Magnetic moments of TmFeB4 (Pbam)

The starting structure is Materials Project mp-1207990.

Method
VASP relaxed the atoms and the lattice in PBE, with PBE PAW potentials (B, Fe_pv, Tm_3), a 520 eV cutoff, Gaussian smearing of 0.1 eV and 5×3×8 k-points along the computed cell's own vectors. The spins are collinear and spin–orbit coupling is left out, so no moment has an orbital part. An atom's moment is the part within a sphere round it, so the atoms' moments needn't add up to the cell's.

Computing times, on virtual CPUs of a shared server
Method | k-points | Work | Runs | Total CPU time
PBE (VASP) | 5×3×8 | 1 cell of 24 atoms, relaxed | 4 | 1.7 h
A total includes any relaxation, mostly from another method's geometry, and further runs for band edges, spin states, other properties or references, whose cells and meshes can differ.

The 4f electrons of Tm are frozen in the core, as in Tm³⁺, so no computed moment includes theirs. By Hund's rules the free ion has 7 μB, from spin and orbit together, and a crystal's field can lower that. The PBE formation energy is against the pure elements, each relaxed by the same method, and has no fitted corrections. In a test on known compounds, such values lay typically 0.05 eV per atom from measured enthalpies, and over 0.18 in one case of ten. It doesn't show whether the crystal is stable against other compounds.

Results
Property | Method and value
Net spin moment of the 24-atom cell, without the 4f electrons of Tm | PBE gives 0.00 μB
Formation energy | PBE gives −0.651 eV/atom
Volume | PBE gives 9.21 Å³ per atom

In PBE the state given has no atom with a moment of 0.1 μB or more, and no gap or one of under 0.1 eV. Its spins started with sizes of 3 μB on Fe. The crystal was first relaxed from a start with parallel spins, and two other patterns of signs were then tried at that geometry. Both ended with much the same moments as the first. An order that wasn't tried may lie lower. The relaxation kept the symmetry of the atoms and their starting spins. Any distortions of under 0.02 Å were then averaged out.

Structure
The crystal is orthorhombic, Pbam (No. 55), with a = 5.851 Å, b = 11.316 Å, c = 3.340 Å. These and the sites are of the conventional cell, and the computed one has 24 atoms.

Element | Site | Position | Spin moment in PBE, without the 4f electrons of Tm (μB)
B | 4g | 0.1118, 0.0464, 0 | 0.00
B | 4g | 0.1381, 0.4684, 0 | 0.00
B | 4g | 0.0242, 0.1911, 0 | 0.00
B | 4g | 0.2165, 0.3159, 0 | 0.00
Fe | 4h | 0.3667, 0.4113, 1/2 | 0.00
Tm | 4h | 0.3730, 0.1503, 1/2 | 0.00